Relaxed structures: ZnGeN2

Biaxial strain was applied to ZnGeN2 in the (100) plane. Positive strain is tensile. The atoms and the rest of the lattice relaxed, so that the only stress is the imposed one.

ZnGeN2 (Pna21), -0.5% biaxial strain in the (100) plane, relaxed in PBE (GPAW):
{"group": "Pna2_1", "cell": {"a": 5.536, "b": 6.467, "c": 5.227}, "sites": [["Ge", "4a", 0.0769, 0.1257, 0], ["N", "4a", 0.0678, 0.1116, 0.3608], ["N", "4a", 0.098, 0.6388, 0.3911], ["Zn", "4a", 0.0846, 0.6243, 0.9992]]}

ZnGeN2 (Pna21), -1% biaxial strain in the (100) plane, relaxed in PBE (GPAW):
{"group": "Pna2_1", "cell": {"a": 5.555, "b": 6.435, "c": 5.201}, "sites": [["Ge", "4a", 0.077, 0.1259, 0.9997], ["N", "4a", 0.0686, 0.1119, 0.3615], ["N", "4a", 0.0989, 0.6386, 0.3911], ["Zn", "4a", 0.085, 0.624, 0.9987]]}

ZnGeN2 (Pna21), -1.5% biaxial strain in the (100) plane, relaxed in PBE (GPAW):
{"group": "Pna2_1", "cell": {"a": 5.573, "b": 6.402, "c": 5.175}, "sites": [["Ge", "4a", 0.0771, 0.1262, 0.9995], ["N", "4a", 0.0693, 0.1123, 0.3622], ["N", "4a", 0.0999, 0.6385, 0.3911], ["Zn", "4a", 0.0854, 0.6236, 0.9982]]}

ZnGeN2 (Pna21), -1.5% biaxial strain in the (100) plane, other dimensions held, relaxed in PBE (GPAW):
{"group": "Pna2_1", "cell": {"a": 5.518, "b": 6.402, "c": 5.175}, "sites": [["Ge", "4a", 0.0773, 0.1259, 0.9998], ["N", "4a", 0.0688, 0.1123, 0.3618], ["N", "4a", 0.0983, 0.6383, 0.3906], ["Zn", "4a", 0.0847, 0.6239, 0.9988]]}
